Crystal record: Y3CoSi3 (C2/m)

The starting structure is that of Y3RhSi3 (C2/m), with Rh replaced by Co.

Method
VASP relaxed the atoms and the lattice in PBE, with PBE PAW potentials (Si, Co, Y_sv), a 520 eV cutoff, Gaussian smearing of 0.1 eV and 7×7×2 k-points along the computed cell's own vectors. The spins are collinear and spin–orbit coupling is left out, so no moment has an orbital part. An atom's moment is the part within a sphere round it, so the atoms' moments needn't add up to the cell's.

Computing times, on virtual CPUs of a shared server
Method | k-points | Work | Runs | Total CPU time
PBE (VASP) | 7×7×2 | 1 cell of 14 atoms, relaxed | 5 | 8.8 h
A total includes any relaxation, mostly from another method's geometry, and further runs for band edges, spin states, other properties or references, whose cells and meshes can differ.

The PBE formation energy is against the pure elements, each relaxed by the same method, and has no fitted corrections. In a test on known compounds, such values lay typically 0.05 eV per atom from measured enthalpies, and over 0.18 in one case of ten. It doesn't show whether the crystal is stable against other compounds.

Results
Property | Method and value
Net spin moment of the 14-atom cell | PBE gives 0.00 μB
Formation energy | PBE gives −0.809 eV/atom
Volume | PBE gives 19.66 Å³ per atom

In PBE the state given has no atom with a moment of 0.1 μB or more, and no gap or one of under 0.1 eV. Its spins started with sizes of 2.5 μB on Co. The crystal was first relaxed from a start with parallel spins, and two other patterns of signs were then tried at that geometry. Both ended with much the same moments as the first. An order that wasn't tried may lie lower. The relaxation kept the symmetry of the atoms and their starting spins. Any distortions of under 0.02 Å were then averaged out.

Structure
The crystal is monoclinic, C2/m (No. 12), with a = 10.496 Å, b = 4.170 Å, c = 13.479 Å, β = 111.1°. These and the sites are of the conventional cell, and the computed one has 14 atoms.

Element | Site | Position | Spin moment in PBE (μB)
Si | 4i | 0.0537, 0, 0.2423 | 0.00
Si | 4i | 0.1413, 0, 0.5442 | 0.00
Si | 4i | 0.1144, 0, 0.0762 | 0.00
Co | 4i | 0.2468, 0, 0.4184 | 0.00
Y | 4i | 0.3994, 0, 0.0805 | 0.00
Y | 4i | 0.5243, 0, 0.3797 | 0.00
Y | 4i | 0.7466, 0, 0.2286 | 0.00